Relaxed structures: TiSnS3Se

Hydrostatic pressure was applied to TiSnS3Se. The atoms and the lattice relaxed at each pressure.

TiSnS3Se (Pm), relaxed in rVV10:
{"group": "Pm", "cell": {"a": 5.775, "b": 3.617, "c": 6.511, "beta": 91.0}, "sites": [["S", "1a", 0.2561, 0, 0.6827], ["S", "1b", 0.242, 0.5, 0.1575], ["S", "1b", 0.7643, 0.5, 0.8522], ["Se", "1a", 0.7253, 0, 0.3081], ["Sn", "1b", 0.9934, 0.5, 0.508], ["Ti", "1a", 0.0189, 0, 0.9916]]}

TiSnS3Se (Pm), relaxed in HSE06+D3(BJ):
{"group": "Pm", "cell": {"a": 5.695, "b": 3.529, "c": 6.227, "beta": 91.21}, "sites": [["S", "1a", 0.2557, 0, 0.6787], ["S", "1b", 0.2452, 0.5, 0.156], ["S", "1b", 0.7605, 0.5, 0.8487], ["Se", "1a", 0.7281, 0, 0.3183], ["Sn", "1b", 0.0017, 0.5, 0.5035], ["Ti", "1a", 0.0087, 0, 0.9948]]}

TiSnS3Se (Pm), at 2 GPa, relaxed in rVV10:
{"group": "Pm", "cell": {"a": 5.574, "b": 3.591, "c": 6.459, "beta": 90.88}, "sites": [["S", "1a", 0.2666, 0, 0.6853], ["S", "1b", 0.2494, 0.5, 0.1558], ["S", "1b", 0.7543, 0.5, 0.8507], ["Se", "1a", 0.7175, 0, 0.3104], ["Sn", "1b", 0.0003, 0.5, 0.506], ["Ti", "1a", 0.012, 0, 0.9918]]}

TiSnS3Se (Pm), at 2 GPa, relaxed in r2SCAN+D3(BJ):
{"group": "Pm", "cell": {"a": 5.638, "b": 3.545, "c": 6.279, "beta": 91.15}, "sites": [["S", "1a", 0.2591, 0, 0.6805], ["S", "1b", 0.2466, 0.5, 0.1569], ["S", "1b", 0.7579, 0.5, 0.8471], ["Se", "1a", 0.7256, 0, 0.3172], ["Sn", "1b", 0.0028, 0.5, 0.5038], ["Ti", "1a", 0.008, 0, 0.9945]]}

TiSnS3Se (Pm), at 2 GPa, relaxed in HSE06+D3(BJ):
{"group": "Pm", "cell": {"a": 5.52, "b": 3.504, "c": 6.181, "beta": 91.18}, "sites": [["S", "1a", 0.2649, 0, 0.6809], ["S", "1b", 0.2525, 0.5, 0.1545], ["S", "1b", 0.7514, 0.5, 0.8477], ["Se", "1a", 0.7206, 0, 0.3192], ["Sn", "1b", 0.0053, 0.5, 0.5029], ["Ti", "1a", 0.0053, 0, 0.9949]]}

TiSnS3Se (Pm), at 4 GPa, relaxed in rVV10:
{"group": "Pm", "cell": {"a": 5.456, "b": 3.564, "c": 6.413, "beta": 90.73}, "sites": [["S", "1a", 0.273, 0, 0.6864], ["S", "1b", 0.2543, 0.5, 0.1547], ["S", "1b", 0.7479, 0.5, 0.8501], ["Se", "1a", 0.7126, 0, 0.3115], ["Sn", "1b", 0.0036, 0.5, 0.5053], ["Ti", "1a", 0.0086, 0, 0.9921]]}

TiSnS3Se (Pm), at 4 GPa, relaxed in r2SCAN+D3(BJ):
{"group": "Pm", "cell": {"a": 5.501, "b": 3.522, "c": 6.238, "beta": 91.08}, "sites": [["S", "1a", 0.2661, 0, 0.682], ["S", "1b", 0.2524, 0.5, 0.1558], ["S", "1b", 0.7508, 0.5, 0.8465], ["Se", "1a", 0.7198, 0, 0.3177], ["Sn", "1b", 0.0054, 0.5, 0.5035], ["Ti", "1a", 0.0055, 0, 0.9946]]}

TiSnS3Se (Pm), at 4 GPa, relaxed in HSE06+D3(BJ):
{"group": "Pm", "cell": {"a": 5.398, "b": 3.482, "c": 6.146, "beta": 91.1}, "sites": [["S", "1a", 0.2713, 0, 0.6824], ["S", "1b", 0.2577, 0.5, 0.1535], ["S", "1b", 0.7449, 0.5, 0.8472], ["Se", "1a", 0.7153, 0, 0.3193], ["Sn", "1b", 0.0074, 0.5, 0.5028], ["Ti", "1a", 0.0033, 0, 0.9949]]}

TiSnS3Se (Pm), at 8 GPa, relaxed in rVV10:
{"group": "Pm", "cell": {"a": 5.305, "b": 3.515, "c": 6.33, "beta": 90.49}, "sites": [["S", "1a", 0.2816, 0, 0.6876], ["S", "1b", 0.2611, 0.5, 0.1531], ["S", "1b", 0.7392, 0.5, 0.8493], ["Se", "1a", 0.7058, 0, 0.3127], ["Sn", "1b", 0.0072, 0.5, 0.5048], ["Ti", "1a", 0.0052, 0, 0.9925]]}

TiSnS3Se (Pm), at 8 GPa, relaxed in r2SCAN+D3(BJ):
{"group": "Pm", "cell": {"a": 5.327, "b": 3.48, "c": 6.168, "beta": 90.95}, "sites": [["S", "1a", 0.2755, 0, 0.6839], ["S", "1b", 0.2601, 0.5, 0.1543], ["S", "1b", 0.7412, 0.5, 0.8458], ["Se", "1a", 0.7121, 0, 0.3179], ["Sn", "1b", 0.0083, 0.5, 0.5034], ["Ti", "1a", 0.0028, 0, 0.9946]]}

TiSnS3Se (Pm), at 8 GPa, relaxed in HSE06+D3(BJ):
{"group": "Pm", "cell": {"a": 5.247, "b": 3.44, "c": 6.078, "beta": 90.96}, "sites": [["S", "1a", 0.28, 0, 0.6844], ["S", "1b", 0.2645, 0.5, 0.152], ["S", "1b", 0.7362, 0.5, 0.8466], ["Se", "1a", 0.7083, 0, 0.3194], ["Sn", "1b", 0.01, 0.5, 0.5028], ["Ti", "1a", 0.001, 0, 0.9949]]}
